Relaxed structures: RbC8

Hydrostatic pressure was applied to RbC8. The atoms and the lattice relaxed at each pressure.

RbC8 (Fddd), at 4 GPa, relaxed in r2SCAN (VASP):
{"group": "Fddd", "origin": 2, "cell": {"a": 4.931, "b": 8.541, "c": 21.342}, "sites": [["C", "32h", 0.1245, 0.2917, 0], ["C", "32h", 0.1245, 0.2917, 0.5016], ["Rb", "8a", 0.125, 0.125, 0.125]]}

RbC8 (Fddd), at 4 GPa, relaxed in PBE (VASP):
{"group": "Fddd", "origin": 2, "cell": {"a": 4.952, "b": 8.577, "c": 21.458}, "sites": [["C", "32h", 0.1246, 0.2917, 0], ["C", "32h", 0.1247, 0.2917, 0.5014], ["Rb", "8a", 0.125, 0.125, 0.125]]}

RbC8 (Fddd), at 8 GPa, relaxed in r2SCAN (VASP):
{"group": "Fddd", "origin": 2, "cell": {"a": 4.908, "b": 8.502, "c": 20.559}, "sites": [["C", "32h", 0.1244, 0.2917, 0], ["C", "32h", 0.1245, 0.2917, 0.502], ["Rb", "8a", 0.125, 0.125, 0.125]]}

RbC8 (Fddd), at 8 GPa, relaxed in PBE (VASP):
{"group": "Fddd", "origin": 2, "cell": {"a": 4.928, "b": 8.537, "c": 20.605}, "sites": [["C", "32h", 0.1245, 0.2917, 0], ["C", "32h", 0.1247, 0.2917, 0.5018], ["Rb", "8a", 0.125, 0.125, 0.125]]}

RbC8 (Fddd), at 16 GPa, relaxed in r2SCAN (VASP):
{"group": "Fddd", "origin": 2, "cell": {"a": 4.868, "b": 8.433, "c": 19.494}, "sites": [["C", "32h", 0.1242, 0.2918, 0], ["C", "32h", 0.1246, 0.2917, 0.5028], ["Rb", "8a", 0.125, 0.125, 0.125]]}

RbC8 (Fddd), at 16 GPa, relaxed in PBE (VASP):
{"group": "Fddd", "origin": 2, "cell": {"a": 4.887, "b": 8.467, "c": 19.475}, "sites": [["C", "32h", 0.1243, 0.292, 0], ["C", "32h", 0.1247, 0.2915, 0.5026], ["Rb", "8a", 0.125, 0.125, 0.125]]}
